Relaxed structures: MnNiGe

A uniaxial stress strained MnNiGe along [1-100]. Positive strain is tensile. Indices refer to the conventional cell of the ordered crystal (P63/mmc). The atoms and the rest of the lattice relaxed, so that the only stress is the imposed one.

MnNiGe (P63/mmc), -3% uniaxial strain along [1-100], spin-polarized, relaxed in PBE (VASP):
{"group": "Cmcm", "cell": {"a": 4.134, "b": 6.864, "c": 5.287}, "sites": [["Ge", "4c", 0, 0.3309, 0.75], ["Mn", "4a", 0, 0, 0], ["Ni", "4c", 0, 0.332, 0.25]]}

MnNiGe (P63/mmc), -1.5% uniaxial strain along [1-100], spin-polarized, relaxed in PBE (VASP):
{"group": "Cmcm", "cell": {"a": 4.11, "b": 6.97, "c": 5.274}, "sites": [["Ge", "4c", 0, 0.3321, 0.75], ["Mn", "4a", 0, 0, 0], ["Ni", "4c", 0, 0.3328, 0.25]]}

MnNiGe (P63/mmc), +1.5% uniaxial strain along [1-100], spin-polarized, relaxed in PBE (VASP):
{"group": "Cmcm", "cell": {"a": 4.059, "b": 7.182, "c": 5.251}, "sites": [["Ge", "4c", 0, 0.3347, 0.25], ["Mn", "4a", 0, 0, 0], ["Ni", "4c", 0, 0.3338, 0.75]]}

MnNiGe (P63/mmc), +3% uniaxial strain along [1-100], spin-polarized, relaxed in PBE (VASP):
{"group": "Cmcm", "cell": {"a": 4.032, "b": 7.288, "c": 5.238}, "sites": [["Ge", "4c", 0, 0.3362, 0.25], ["Mn", "4a", 0, 0, 0], ["Ni", "4c", 0, 0.334, 0.75]]}

MnNiGe (P63/mmc), +3% uniaxial strain along [1-100], other dimensions held, spin-polarized, relaxed in PBE (VASP):
{"group": "Cmcm", "cell": {"a": 4.085, "b": 7.288, "c": 5.262}, "sites": [["Ge", "4c", 0, 0.3353, 0.25], ["Mn", "4a", 0, 0, 0], ["Ni", "4c", 0, 0.3338, 0.75]]}
